Computed properties of HfZr2Au3Ag3Zn3 (Imm2)

This crystal was derived from HfAuCuZn (F-43m) by replacing Cu by Ag, then replacing 66.7% of the Hf by Zr in an ordered pattern.

The DFT code relaxed the cell in r2SCAN, with the DFT code's soft PAW datasets, plane waves to 500 eV, Gaussian smearing of 0.1 eV. A copy was also relaxed with PBEsol and the machine-learned potential PET-OMat-S.

Computing times, on virtual CPUs of a shared AMD EPYC server
Method | k-points | One run
r2SCAN | 11×11×11 | 5.3 min on 6 CPUs
PBEsol | 11×11×11 | 4.4 min on 2 CPUs
r2SCAN+D3(BJ)-ATM | 11×11×11 | 3 min on 8 CPUs
PET-OMat-S | n/a | under 1 s on 1 CPU
One run is the wall time to compute the 12-atom cell from scratch, at fixed geometry with those k-points, plus any analysis of its bands, orbitals and charges, which differs between methods.

The density of states is a broadened average over interpolated bands, and can be 20% or more from the value at the Fermi level itself.

Property | Method and value
Formation energy (eV/atom) | r2SCAN gives −0.302, PBEsol gives −0.319, PET-OMat-S gives −0.307
Volume per atom (Å³) | r2SCAN gives 17.53, PBEsol gives 17.16, PET-OMat-S gives 17.93
Bulk modulus (GPa) | PET-OMat-S gives 119
Density of states within 0.4 eV of E_F (states/eV per atom) | r2SCAN gives 0.38, PBEsol gives 0.39

It has no band gap in r2SCAN.

At 0 K, r2SCAN finds no imaginary vibration at the zone centre, though PET-OMat-S finds a vibration that is very soft or unstable.

data_HfZr2Au3Ag3Zn3
_symmetry_space_group_name_H-M 'Imm2'
_symmetry_Int_Tables_number 44
_cell_length_a 4.623
_cell_length_b 13.873
_cell_length_c 6.561
_cell_angle_alpha 90
_cell_angle_beta 90
_cell_angle_gamma 90
loop_
_atom_site_label
_atom_site_fract_x
_atom_site_fract_y
_atom_site_fract_z
Ag1 0 0.3347 0.7523
Ag2 0 0 0.7457
Zn1 0 0.1684 0.4999
Zn2 0.5 0 0.0001
Zr1 0 0.1665 0.0001
Hf1 0.5 0 0.4998
Au1 0 0.3351 0.2473
Au2 0 0 0.2552